Relaxed structures: Fe3Co2Ni7

Films of Fe3Co2Ni7 with (001) faces were cut to different thicknesses. Each has the bulk's composition, and bare surfaces. Indices refer to the conventional cell of the ordered crystal (C2). On the cubic axes of the simpler crystal in which Co and Ni aren't told apart, (001) is of the type {111}. The in-plane lattice was held at the bulk's, and all atoms relaxed.

The (001) surface of Fe3Co2Ni7 (C2), 6.0 Å film, spin-polarized, relaxed in PBEsol:
12
Lattice="4.9199 0 0 -2.4346 4.2753 0 0 0 17.0478" pbc="T T F"
Ni 3.739 0.687 6.547
Fe 0.051 2.825 6.527
Ni 2.518 2.84 6.538
Co 1.273 0.689 6.557
Ni -1.177 2.107 8.521
Ni 1.287 2.11 8.524
Ni 0.069 4.243 8.527
Fe -2.389 4.25 8.524
Co 0.059 1.395 10.49
Fe 2.52 1.39 10.521
Ni -1.163 3.536 10.501
Ni 1.312 3.54 10.51

The (001) surface of Fe3Co2Ni7 (C2), 12.1 Å film, spin-polarized, relaxed in PBEsol:
24
Lattice="4.9199 0 0 -2.4346 4.2753 0 0 0 23.083" pbc="T T F"
Ni 3.74 0.687 6.542
Fe 0.049 2.825 6.539
Ni 2.517 2.836 6.533
Co 1.272 0.69 6.559
Ni -1.172 2.107 8.524
Ni 1.287 2.114 8.529
Ni 0.07 4.243 8.527
Fe -2.382 4.252 8.49
Co 0.068 1.394 10.536
Ni -1.15 3.525 10.53
Ni 1.315 3.536 10.536
Fe 2.515 1.387 10.559
Co 1.313 0.67 12.547
Fe 0.096 2.794 12.524
Ni 2.557 2.813 12.547
Ni 3.768 0.666 12.553
Ni -1.132 2.082 14.556
Ni 1.335 2.085 14.554
Fe -2.345 4.231 14.593
Ni 0.112 4.221 14.559
Co 0.105 1.368 16.524
Fe 2.566 1.361 16.544
Ni -1.118 3.511 16.541
Ni 1.354 3.512 16.55

The (001) surface of Fe3Co2Ni7 (C2), 18.1 Å film, spin-polarized, relaxed in PBEsol:
36
Lattice="4.9199 0 0 -2.4346 4.2753 0 0 0 29.1182" pbc="T T F"
Ni 3.741 0.686 6.545
Fe 0.05 2.824 6.538
Ni 2.518 2.836 6.535
Co 1.273 0.688 6.561
Ni -1.171 2.108 8.525
Ni 1.287 2.114 8.53
Ni 0.071 4.242 8.527
Fe -2.382 4.252 8.493
Co 0.069 1.394 10.536
Ni -1.149 3.523 10.532
Ni 1.315 3.533 10.536
Fe 2.517 1.386 10.553
Co 1.315 0.668 12.546
Fe 0.098 2.792 12.53
Ni 2.559 2.808 12.547
Ni 3.768 0.664 12.551
Ni -1.126 2.086 14.56
Ni 1.337 2.092 14.559
Fe -2.337 4.236 14.559
Ni 0.116 4.224 14.558
Co 0.111 1.368 16.572
Fe 2.558 1.361 16.588
Ni -1.107 3.497 16.568
Ni 1.354 3.508 16.571
Co 1.358 0.644 18.582
Ni 3.81 0.64 18.586
Fe 0.139 2.768 18.565
Ni 2.6 2.786 18.582
Ni -1.088 2.056 20.591
Ni 1.38 2.06 20.588
Fe -2.301 4.205 20.625
Ni 0.157 4.196 20.593
Co 0.149 1.342 22.557
Fe 2.61 1.335 22.58
Ni -1.074 3.485 22.573
Ni 1.399 3.487 22.583
